Relaxed structures: MoN

Biaxial strain was applied to MoN in the (0001) plane. Positive strain is tensile. The atoms and the rest of the lattice relaxed, so that the only stress is the imposed one.

MoN (P63mc), +0.5% biaxial strain in the (0001) plane, relaxed in PBE (VASP):
{"group": "P6_3mc", "cell": {"a": 5.774, "c": 5.655}, "sites": [["Mo", "2a", 0, 0, 0.485], ["Mo", "6c", 0.0244, 0.5122, 0.9928], ["N", "2b", "1/3", "2/3", 0.7209], ["N", "6c", 0.1665, 0.3329, 0.2476]]}

MoN (P63mc), +1% biaxial strain in the (0001) plane, other dimensions held, relaxed in PBE (VASP):
{"group": "P6_3mc", "cell": {"a": 5.803, "c": 5.672}, "sites": [["Mo", "2a", 0, 0, 0.4842], ["Mo", "6c", 0.0256, 0.5128, 0.9931], ["N", "2b", "1/3", "2/3", 0.721], ["N", "6c", 0.1664, 0.3328, 0.2475]]}
